Trigonal Zr3Ta2AlC2 from first principles

The starting structure is that of TiTaAlC (P-3m1), with Ti replaced by Zr and half of the Al replaced by Zr in one ordered arrangement.

Method
The geometry is from r2SCAN (our DFT code, 500 eV cutoff) under symmetry constraints. Single-point runs followed with the hybrid HSE06 (our DFT code) and the hybrid HSE03+SOC (our DFT code). Values from PBEsol (our DFT code) follow a separate relaxation.

Computing times, on virtual CPUs of a shared AMD EPYC server
Method | k-points | One run
r2SCAN (our DFT code) | 15×15×3 | 86 s on 1 CPU
PBEsol (our DFT code) | 15×15×3 | 55 s on 1 CPU
SCAN (VASP) | 15×15×3 | not given
OFR2 (VASP) | 15×15×3 | not given
HSE06 (our DFT code) | 12×12×3 | 70 s on 6 CPUs
HSE03+SOC (our DFT code) | 12×12×3 | 2.6 min on 16 CPUs
One run is the wall time to compute the 8-atom cell from scratch, at fixed geometry with those k-points, plus any analysis of its bands, orbitals and charges, which differs between methods.

The formation energy's elemental references include diamond-cubic C. HSE06 tends to make a metal's bands too wide and its moments too large, so a GGA is often nearer to measurement. HSE03+SOC tends to make a metal's bands too wide and its moments too large, so a GGA is often nearer to measurement. HSE03 is the screened hybrid HSE with about the range that was first printed for it, which is shorter than HSE06's. The density of states is a broadened average over interpolated bands, and can be 20% or more from the value at the Fermi level itself.

Structure
The crystal is trigonal (P3m1). Its primitive cell in POSCAR format:
Zr3Ta2AlC2
1.0
3.1927 0 0
-1.5964 2.765 0
0 0 15.0288
C Al Zr Ta
2 1 3 2
Direct
0 0 0.5128
0 0 0.986
0.3333 0.6667 0.74
0.6667 0.3333 0.2606
0.6667 0.3333 0.8996
0.3333 0.6667 0.0751
0.3333 0.6667 0.4321
0.6667 0.3333 0.5936

Stability
At 0 K, PBEsol finds an imaginary vibration in a supercell of 400 atoms, which may only come from too few k-points.

Properties
Formation energy (eV/atom): r2SCAN gives −0.551, PBEsol gives −0.511
Volume per atom (Å³): r2SCAN gives 16.58, PBEsol gives 16.21
Density of states at E_F (states/eV per atom): r2SCAN gives 0.61, HSE06 gives 0.51, PBEsol gives 0.64, HSE03+SOC gives 0.51
Highest phonon at Γ (cm⁻¹): PBEsol gives 641

It has no band gap in r2SCAN, and the states at the Fermi level are mainly Zr d and Ta d. It has none in HSE06 or HSE03+SOC either. RPA@r2SCAN in the program VASP has no result, as it didn't converge within the allowed steps.